Computed properties of Ti2CoCu (P21/m)

The starting structure is that of TiCu (P4/nmm), with 1/2 of the Cu replaced by Co in one ordered arrangement.

How was it computed?
LDA: plane-wave DFT, gave the structure
PET-OMat-S: machine-learned potential, relaxed for itself

Computing times, on virtual CPUs of a shared Intel Xeon (Granite Rapids) server
Method | k-points | One run
LDA | 7×13×7 | 88 s on 4 CPUs
r2SCAN | 7×13×7 | 3.2 min on 2 CPUs
PET-OMat-S | n/a | under 1 s on 1 CPU
One run is the wall time to compute the 8-atom cell from scratch, at fixed geometry with those k-points, plus any analysis of its bands, orbitals and charges, which differs between methods.

The density of states is a broadened average over interpolated bands, and can be 20% or more from the value at the Fermi level itself. The properties listed below are for a state with no moment on Co.

Where are the atoms?
The crystal is monoclinic (P21/m). Its primitive cell in JSON:
{"lattice_angstrom": [[6.106, 0.0, -0.0065], [0.0, 3.0123, 0.0], [-3.0591, 0.0, 5.6523]], "species": ["Ti", "Ti", "Ti", "Ti", "Co", "Co", "Cu", "Cu"], "fractional": [[0.7214, 0.75, 0.6595], [0.2786, 0.25, 0.3405], [0.1917, 0.75, 0.6567], [0.8083, 0.25, 0.3433], [0.9535, 0.75, 0.144], [0.0465, 0.25, 0.856], [0.4263, 0.75, 0.1119], [0.5737, 0.25, 0.8881]]}

What does the calculation predict?
Property | LDA | PET-OMat-S
Formation energy (eV/atom) | −0.190 | −0.171
Volume per atom (Å³) | 12.99 | 13.90
Bulk modulus (GPa) | 152 | 129
Density of states at E_F (states/eV per atom) | 1.01 | n/a
Shear modulus (GPa) | 56 | 54
Highest phonon at Γ (cm⁻¹) | 319 | 302

It has no band gap in LDA, and the states at the Fermi level are mainly Ti d and Co d. The force field EAM disagrees on the shear modulus, giving 33 GPa.

What is known of its stability?
At 0 K, LDA finds no imaginary vibration at the zone centre.